Relaxed structures: Ag3PO4

Biaxial strain was applied to Ag3PO4 in the (010) plane. Positive strain is tensile. The atoms and the rest of the lattice relaxed, so that the only stress is the imposed one.

Ag3PO4 (C2/c), -2% biaxial strain in the (010) plane, relaxed in PBE (VASP):
{"group": "C2/c", "cell": {"a": 10.058, "b": 5.132, "c": 9.874, "beta": 116.48}, "sites": [["Ag", "4a", 0, 0, 0], ["Ag", "8f", 0.2399, 0.4443, 0.0968], ["O", "8f", 0.0837, 0.3292, 0.3921], ["O", "8f", 0.1135, 0.3186, 0.7235], ["P", "4e", 0, 0.494, 0.75]]}

Ag3PO4 (C2/c), -1% biaxial strain in the (010) plane, relaxed in PBE (VASP):
{"group": "C2/c", "cell": {"a": 10.161, "b": 5.067, "c": 9.974, "beta": 116.48}, "sites": [["Ag", "4a", 0, 0, 0], ["Ag", "8f", 0.2386, 0.4459, 0.0963], ["O", "8f", 0.0849, 0.3369, 0.3902], ["O", "8f", 0.1109, 0.3063, 0.7208], ["P", "4e", 0, 0.4842, 0.75]]}

Ag3PO4 (C2/c), +1% biaxial strain in the (010) plane, relaxed in PBE (VASP):
{"group": "C2/c", "cell": {"a": 10.366, "b": 4.933, "c": 10.176, "beta": 116.48}, "sites": [["Ag", "4a", 0, 0, 0], ["Ag", "8f", 0.2352, 0.4481, 0.0947], ["O", "8f", 0.0835, 0.3402, 0.388], ["O", "8f", 0.1095, 0.2959, 0.7216], ["P", "4e", 0, 0.4771, 0.75]]}

Ag3PO4 (C2/c), +2% biaxial strain in the (010) plane, relaxed in PBE (VASP):
{"group": "C2/c", "cell": {"a": 10.469, "b": 4.867, "c": 10.277, "beta": 116.48}, "sites": [["Ag", "4a", 0, 0, 0], ["Ag", "8f", 0.2339, 0.4498, 0.0939], ["O", "8f", 0.0828, 0.343, 0.387], ["O", "8f", 0.1087, 0.2894, 0.7219], ["P", "4e", 0, 0.4724, 0.75]]}

Ag3PO4 (C2/c), +2% biaxial strain in the (010) plane, other dimensions held, relaxed in PBE (VASP):
{"group": "C2/c", "cell": {"a": 10.469, "b": 4.999, "c": 10.277, "beta": 116.48}, "sites": [["Ag", "4a", 0, 0, 0], ["Ag", "8f", 0.2381, 0.4531, 0.0946], ["O", "8f", 0.0877, 0.3724, 0.3844], ["O", "8f", 0.1038, 0.2648, 0.7145], ["P", "4e", 0, 0.4472, 0.75]]}
